Tetragonal CrMoO6 from first principles

This crystal was derived from WMoO6 (P4212; itself made from WO3 by substitution) by replacing W by Te, then replacing Te by Cr.

Structure relaxed by r2SCAN in the program VASP. Relaxed separately: the machine-learned potential PET-OMat-S.

Computing times, on virtual CPUs of a shared Intel Xeon server
Method | k-points | One run
r2SCAN (VASP) | 6×6×4 | 7.6 min on 2 CPUs
revTPSS (VASP) | 6×6×4 | 7 min on 2 CPUs
PET-OMat-S | n/a | under 1 s on 1 CPU
One run is the wall time to compute the 16-atom cell from scratch, at fixed geometry with those k-points, plus any analysis of its bands, orbitals and charges, which differs between methods.

A machine-learned potential finds that this structure, once disturbed, distorts and gains at least 161 meV per atom. The properties listed below are for a state with no moment on Cr.

Property | Method and value
Formation energy (eV/atom) | r2SCAN gives −1.579
Volume per atom (Å³) | r2SCAN gives 12.16, PET-OMat-S gives 13.10

It has no band gap in r2SCAN.

At 0 K, PET-OMat-S finds it unstable, with imaginary vibration at the zone centre (down to 299i cm⁻¹).

Tetragonal, P4/mbm (No. 127), with a = 5.133 Å, c = 7.387 Å
O 4h (0.244, 0.256, 1/2), 4g (0.322, 0.178, 0), 4e (0, 0, 0.255)
Mo 2a (0, 0, 0)
Cr 2b (0, 0, 1/2)

Cr has 6 O at 1.81 to 1.82 Å; Mo has 6 O at 1.88 to 1.89 Å.